Monoclinic PtPdSe2S2 from first principles

The starting structure is that of PdSe2 (Pbca), with 1/2 of the Pd replaced by Pt and 1/2 of the Se replaced by S in one ordered arrangement.

The geometry is from rev-vdW-DF2 (VASP, 450 eV cutoff) under symmetry constraints. Single-point runs followed with the hybrid HSE06 (VASP) and r2SCAN (GPAW).

Computing times, on virtual CPUs of a shared server
Method | k-points | One run
rev-vdW-DF2 (VASP) | 4×3×4 | not given
r2SCAN (GPAW) | 4×3×4 | 11 min on 6 CPUs
HSE06 (VASP) | 2×2×2 | not given
One run is the wall time to compute the 12-atom cell from scratch, at fixed geometry with those k-points, plus any analysis of its bands, orbitals and charges, which differs between methods.

The HSE06 k-mesh misses a band edge, which was reached by a step of 0.18 eV along the rev-vdW-DF2 bands. Spin-orbit coupling is left out of the properties listed below, though the crystal holds Pt. The formation energy's elemental references include the S8 molecule.

Property | Method and value
Band gap (eV) | rev-vdW-DF2 gives 0.15, HSE06 gives 1.00, r2SCAN gives 0.28
Formation energy (eV/atom) | rev-vdW-DF2 gives −0.303
Volume per atom (Å³) | rev-vdW-DF2 gives 20.98
Bulk modulus (GPa) | rev-vdW-DF2 gives 46
Shear modulus (GPa) | rev-vdW-DF2 gives 21
Highest TO phonon at Γ (cm⁻¹) | rev-vdW-DF2 gives 361

Local-orbital LDA in the program SIESTA disagrees on the volume per atom, giving 18.85 Å³.

At 0 K, rev-vdW-DF2 finds no imaginary vibration at the zone centre.

data_PtPdSe2S2
_symmetry_space_group_name_H-M 'P21'
_symmetry_Int_Tables_number 4
_cell_length_a 5.628
_cell_length_b 7.792
_cell_length_c 5.741
_cell_angle_alpha 90
_cell_angle_beta 90.09
_cell_angle_gamma 90
loop_
_atom_site_label
_atom_site_fract_x
_atom_site_fract_y
_atom_site_fract_z
S1 0.1346 0.9131 0.3837
S2 0.1407 0.4116 0.1197
Se1 0.6436 0.0928 0.1141
Se2 0.3561 0.0916 0.6151
Pd1 0.241 0.9953 0.0046
Pt1 0.2441 0.4956 0.4959